Computed properties of HfTi2InC (P4/mmm)

This crystal was derived from ScTi2InC (P4/mmm) by replacing Sc by Hf.

How was it computed?
Our DFT code relaxed the cell in r2SCAN, with our DFT code's soft PAW datasets, plane waves to 500 eV, Gaussian smearing of 0.1 eV. A copy was also relaxed with the hybrid HSE06 (our DFT code) and PBEsol (our DFT code).

Computing times, on virtual CPUs of a shared AMD EPYC server
Method | k-points | One run
r2SCAN (our DFT code) | 8×8×8 | 32 s on 1 CPU
r2SCAN (VASP) | 8×8×8 | not given
PBEsol (our DFT code) | 8×8×8 | 23 s on 1 CPU
SCAN (VASP) | 8×8×8 | not given
HSE06 (our DFT code) | 7×7×7 | 48 s on 2 CPUs
RPA@r2SCAN (VASP) | n/a | not given
PBEsol+DMFT (w2dynamics) | 12×12×10 | not given
One run is the wall time to compute the 5-atom cell from scratch, at fixed geometry with those k-points, plus any analysis of its bands, orbitals and charges, which differs between methods. The RPA's time for a cell covers about twenty starts of its program, on the primitive cell and several k-meshes, which count as one run. DMFT's k-points and times are for primitive cells, which can have fewer atoms, and one run covers its bands and all the iterations of its loop.

The formation energy's elemental references include diamond-cubic C. HSE06 tends to make a metal's bands too wide and its moments too large, so a GGA is often nearer to measurement. The density of states is a broadened average over interpolated bands, and can be 20% or more from the value at the Fermi level itself.

Where are the atoms?
The crystal is tetragonal (P4/mmm). Its primitive cell in JSON:
{"lattice_angstrom": [[4.2584, 0.0, 0.0], [0.0, 4.2584, 0.0], [0.0, 0.0, 4.4712]], "species": ["C", "Hf", "Ti", "Ti", "In"], "fractional": [[0.0, 0.0, 0.5], [0.0, 0.0, 0.0], [0.0, 0.5, 0.5], [0.5, 0.0, 0.5], [0.5, 0.5, 0.0]]}

What is known of its stability?
At 0 K, r2SCAN finds no imaginary vibration at the zone centre, though the machine-learned potential PET-OMat-S finds a vibration that is very soft or unstable. The RPA's numerical error is about 5 meV per atom in a crystal with a clear gap and 15 in one without, or at times three times that, so it doesn't resolve smaller differences. In RPA@r2SCAN (VASP), at the r2SCAN geometry, this crystal's formation energy from the elements is −0.554 eV/atom.

What does the calculation predict?
Property | Method and value
Formation energy (eV/atom) | r2SCAN gives −0.634, HSE06 gives −0.595, PBEsol gives −0.588
Volume per atom (Å³) | r2SCAN gives 16.22, HSE06 gives 16.08, PBEsol gives 15.86
Bulk modulus (GPa) | HSE06 gives 160, PBEsol gives 157
Density of states at E_F (states/eV per atom) | r2SCAN gives 0.70, HSE06 gives 0.50, PBEsol gives 0.72
Shear modulus (GPa) | HSE06 gives 100, PBEsol gives 93

It has no band gap in r2SCAN, and the states at the Fermi level are mainly Ti d. It has none in HSE06 either. Dynamical mean-field theory (PBEsol+DMFT in w2dynamics; U = 3.7 eV and J = 0.57 eV on Ti d) describes the paramagnet at 600 K. Such results depend on U and J. The paramagnet is a Fermi liquid. It has a mass enhancement of 1.2 and no large unscreened d moment.